Relaxed structures: In5N4P

Hydrostatic pressure was applied to In5N4P. The atoms and the lattice relaxed at each pressure.

In5N4P (R3m), relaxed in r2SCAN-L (VASP):
{"group": "R3m", "cell": {"a": 3.65, "c": 45.645}, "sites": [["In", "3a", 0, 0, 0.0004], ["In", "3a", 0, 0, 0.2089], ["In", "3a", 0, 0, 0.3959], ["In", "3a", 0, 0, 0.6047], ["In", "3a", 0, 0, 0.7917], ["N", "3a", 0, 0, 0.0482], ["N", "3a", 0, 0, 0.2561], ["N", "3a", 0, 0, 0.4439], ["N", "3a", 0, 0, 0.6522], ["P", "3a", 0, 0, 0.8481]]}

In5N4P (R3m), relaxed in r2SCAN+SOC (our DFT code):
{"group": "R3m", "cell": {"a": 3.634, "c": 45.454}, "sites": [["In", "3a", 0, 0, 0.0003], ["In", "3a", 0, 0, 0.2091], ["In", "3a", 0, 0, 0.3958], ["In", "3a", 0, 0, 0.6047], ["In", "3a", 0, 0, 0.7916], ["N", "3a", 0, 0, 0.0481], ["N", "3a", 0, 0, 0.2562], ["N", "3a", 0, 0, 0.4439], ["N", "3a", 0, 0, 0.6522], ["P", "3a", 0, 0, 0.8481]]}

In5N4P (R3m), relaxed in WC (SIESTA):
{"group": "R3m", "cell": {"a": 3.651, "c": 45.692}, "sites": [["In", "3a", 0, 0, 0.0003], ["In", "3a", 0, 0, 0.209], ["In", "3a", 0, 0, 0.3958], ["In", "3a", 0, 0, 0.6047], ["In", "3a", 0, 0, 0.7916], ["N", "3a", 0, 0, 0.0482], ["N", "3a", 0, 0, 0.2562], ["N", "3a", 0, 0, 0.444], ["N", "3a", 0, 0, 0.6522], ["P", "3a", 0, 0, 0.848]]}

In5N4P (R3m), at 5 GPa, relaxed in r2SCAN (our DFT code):
{"group": "R3m", "cell": {"a": 3.585, "c": 44.925}, "sites": [["In", "3a", 0, 0, 0.0003], ["In", "3a", 0, 0, 0.2091], ["In", "3a", 0, 0, 0.3958], ["In", "3a", 0, 0, 0.6047], ["In", "3a", 0, 0, 0.7916], ["N", "3a", 0, 0, 0.0482], ["N", "3a", 0, 0, 0.2563], ["N", "3a", 0, 0, 0.4439], ["N", "3a", 0, 0, 0.6523], ["P", "3a", 0, 0, 0.8477]]}

In5N4P (R3m), at 5 GPa, relaxed in PBEsol (our DFT code):
{"group": "R3m", "cell": {"a": 3.568, "c": 44.863}, "sites": [["In", "3a", 0, 0, 0.0004], ["In", "3a", 0, 0, 0.2093], ["In", "3a", 0, 0, 0.3958], ["In", "3a", 0, 0, 0.6048], ["In", "3a", 0, 0, 0.7916], ["N", "3a", 0, 0, 0.0482], ["N", "3a", 0, 0, 0.2563], ["N", "3a", 0, 0, 0.4439], ["N", "3a", 0, 0, 0.6523], ["P", "3a", 0, 0, 0.8475]]}

In5N4P (R3m), at 5 GPa, relaxed in r2SCAN+SOC (our DFT code):
{"group": "R3m", "cell": {"a": 3.585, "c": 44.908}, "sites": [["In", "3a", 0, 0, 0.0003], ["In", "3a", 0, 0, 0.2091], ["In", "3a", 0, 0, 0.3958], ["In", "3a", 0, 0, 0.6047], ["In", "3a", 0, 0, 0.7917], ["N", "3a", 0, 0, 0.0482], ["N", "3a", 0, 0, 0.2563], ["N", "3a", 0, 0, 0.4439], ["N", "3a", 0, 0, 0.6523], ["P", "3a", 0, 0, 0.8477]]}

In5N4P (R3m), at 5 GPa, relaxed in HSE06 (our DFT code):
{"group": "R3m", "cell": {"a": 3.577, "c": 44.822}, "sites": [["In", "3a", 0, 0, 0.0003], ["In", "3a", 0, 0, 0.2091], ["In", "3a", 0, 0, 0.3959], ["In", "3a", 0, 0, 0.6046], ["In", "3a", 0, 0, 0.7918], ["N", "3a", 0, 0, 0.0481], ["N", "3a", 0, 0, 0.2563], ["N", "3a", 0, 0, 0.4439], ["N", "3a", 0, 0, 0.6522], ["P", "3a", 0, 0, 0.8478]]}

In5N4P (R3m), at 5 GPa, relaxed in WC (SIESTA):
{"group": "R3m", "cell": {"a": 3.599, "c": 45.081}, "sites": [["In", "3a", 0, 0, 0.0003], ["In", "3a", 0, 0, 0.209], ["In", "3a", 0, 0, 0.3958], ["In", "3a", 0, 0, 0.6047], ["In", "3a", 0, 0, 0.7916], ["N", "3a", 0, 0, 0.0483], ["N", "3a", 0, 0, 0.2563], ["N", "3a", 0, 0, 0.444], ["N", "3a", 0, 0, 0.6523], ["P", "3a", 0, 0, 0.8476]]}

In5N4P (R3m), at 10 GPa, relaxed in r2SCAN (our DFT code):
{"group": "R3m", "cell": {"a": 3.543, "c": 44.47}, "sites": [["In", "3a", 0, 0, 0.0004], ["In", "3a", 0, 0, 0.2092], ["In", "3a", 0, 0, 0.3958], ["In", "3a", 0, 0, 0.6047], ["In", "3a", 0, 0, 0.7917], ["N", "3a", 0, 0, 0.0482], ["N", "3a", 0, 0, 0.2564], ["N", "3a", 0, 0, 0.4439], ["N", "3a", 0, 0, 0.6523], ["P", "3a", 0, 0, 0.8475]]}

In5N4P (R3m), at 10 GPa, relaxed in PBEsol (our DFT code):
{"group": "R3m", "cell": {"a": 3.525, "c": 44.405}, "sites": [["In", "3a", 0, 0, 0.0004], ["In", "3a", 0, 0, 0.2093], ["In", "3a", 0, 0, 0.3958], ["In", "3a", 0, 0, 0.6048], ["In", "3a", 0, 0, 0.7916], ["N", "3a", 0, 0, 0.0482], ["N", "3a", 0, 0, 0.2564], ["N", "3a", 0, 0, 0.4439], ["N", "3a", 0, 0, 0.6523], ["P", "3a", 0, 0, 0.8472]]}

In5N4P (R3m), at 10 GPa, relaxed in r2SCAN+SOC (our DFT code):
{"group": "R3m", "cell": {"a": 3.543, "c": 44.453}, "sites": [["In", "3a", 0, 0, 0.0004], ["In", "3a", 0, 0, 0.2091], ["In", "3a", 0, 0, 0.3958], ["In", "3a", 0, 0, 0.6047], ["In", "3a", 0, 0, 0.7917], ["N", "3a", 0, 0, 0.0482], ["N", "3a", 0, 0, 0.2564], ["N", "3a", 0, 0, 0.4439], ["N", "3a", 0, 0, 0.6523], ["P", "3a", 0, 0, 0.8475]]}

In5N4P (R3m), at 10 GPa, relaxed in HSE06 (our DFT code):
{"group": "R3m", "cell": {"a": 3.535, "c": 44.381}, "sites": [["In", "3a", 0, 0, 0.0003], ["In", "3a", 0, 0, 0.2091], ["In", "3a", 0, 0, 0.3959], ["In", "3a", 0, 0, 0.6047], ["In", "3a", 0, 0, 0.7918], ["N", "3a", 0, 0, 0.0482], ["N", "3a", 0, 0, 0.2563], ["N", "3a", 0, 0, 0.4439], ["N", "3a", 0, 0, 0.6523], ["P", "3a", 0, 0, 0.8475]]}

In5N4P (R3m), at 10 GPa, relaxed in WC (SIESTA):
{"group": "R3m", "cell": {"a": 3.555, "c": 44.567}, "sites": [["In", "3a", 0, 0, 0.0003], ["In", "3a", 0, 0, 0.2091], ["In", "3a", 0, 0, 0.3958], ["In", "3a", 0, 0, 0.6047], ["In", "3a", 0, 0, 0.7916], ["N", "3a", 0, 0, 0.0483], ["N", "3a", 0, 0, 0.2564], ["N", "3a", 0, 0, 0.444], ["N", "3a", 0, 0, 0.6524], ["P", "3a", 0, 0, 0.8473]]}

In5N4P (R3m), at 20 GPa, relaxed in r2SCAN (our DFT code):
{"group": "R3m", "cell": {"a": 3.474, "c": 43.739}, "sites": [["In", "3a", 0, 0, 0.0004], ["In", "3a", 0, 0, 0.2092], ["In", "3a", 0, 0, 0.3958], ["In", "3a", 0, 0, 0.6048], ["In", "3a", 0, 0, 0.7917], ["N", "3a", 0, 0, 0.0483], ["N", "3a", 0, 0, 0.2564], ["N", "3a", 0, 0, 0.4439], ["N", "3a", 0, 0, 0.6524], ["P", "3a", 0, 0, 0.847]]}

In5N4P (R3m), at 20 GPa, relaxed in PBEsol (our DFT code):
{"group": "R3m", "cell": {"a": 3.455, "c": 43.678}, "sites": [["In", "3a", 0, 0, 0.0004], ["In", "3a", 0, 0, 0.2094], ["In", "3a", 0, 0, 0.3958], ["In", "3a", 0, 0, 0.6049], ["In", "3a", 0, 0, 0.7917], ["N", "3a", 0, 0, 0.0482], ["N", "3a", 0, 0, 0.2564], ["N", "3a", 0, 0, 0.4438], ["N", "3a", 0, 0, 0.6524], ["P", "3a", 0, 0, 0.8468]]}

In5N4P (R3m), at 20 GPa, relaxed in r2SCAN-L (VASP):
{"group": "R3m", "cell": {"a": 3.48, "c": 43.82}, "sites": [["In", "3a", 0, 0, 0.0004], ["In", "3a", 0, 0, 0.2091], ["In", "3a", 0, 0, 0.3959], ["In", "3a", 0, 0, 0.6048], ["In", "3a", 0, 0, 0.7918], ["N", "3a", 0, 0, 0.0483], ["N", "3a", 0, 0, 0.2563], ["N", "3a", 0, 0, 0.444], ["N", "3a", 0, 0, 0.6524], ["P", "3a", 0, 0, 0.847]]}

In5N4P (R3m), at 20 GPa, relaxed in r2SCAN+SOC (our DFT code):
{"group": "R3m", "cell": {"a": 3.474, "c": 43.722}, "sites": [["In", "3a", 0, 0, 0.0004], ["In", "3a", 0, 0, 0.2092], ["In", "3a", 0, 0, 0.3958], ["In", "3a", 0, 0, 0.6048], ["In", "3a", 0, 0, 0.7917], ["N", "3a", 0, 0, 0.0483], ["N", "3a", 0, 0, 0.2564], ["N", "3a", 0, 0, 0.4439], ["N", "3a", 0, 0, 0.6524], ["P", "3a", 0, 0, 0.847]]}

In5N4P (R3m), at 20 GPa, relaxed in HSE06 (our DFT code):
{"group": "R3m", "cell": {"a": 3.467, "c": 43.67}, "sites": [["In", "3a", 0, 0, 0.2082], ["In", "3a", 0, 0, 0.3953], ["In", "3a", 0, 0, 0.6041], ["In", "3a", 0, 0, 0.7908], ["In", "3a", 0, 0, 0.9996], ["N", "3a", 0, 0, 0.3476], ["N", "3a", 0, 0, 0.5561], ["N", "3a", 0, 0, 0.7436], ["N", "3a", 0, 0, 0.9518], ["P", "3a", 0, 0, 0.1529]]}

In5N4P (R3m), at 20 GPa, relaxed in WC (SIESTA):
{"group": "R3m", "cell": {"a": 3.482, "c": 43.776}, "sites": [["In", "3a", 0, 0, 0.2084], ["In", "3a", 0, 0, 0.3952], ["In", "3a", 0, 0, 0.6042], ["In", "3a", 0, 0, 0.7908], ["In", "3a", 0, 0, 0.9996], ["N", "3a", 0, 0, 0.3475], ["N", "3a", 0, 0, 0.5561], ["N", "3a", 0, 0, 0.7434], ["N", "3a", 0, 0, 0.9516], ["P", "3a", 0, 0, 0.1531]]}
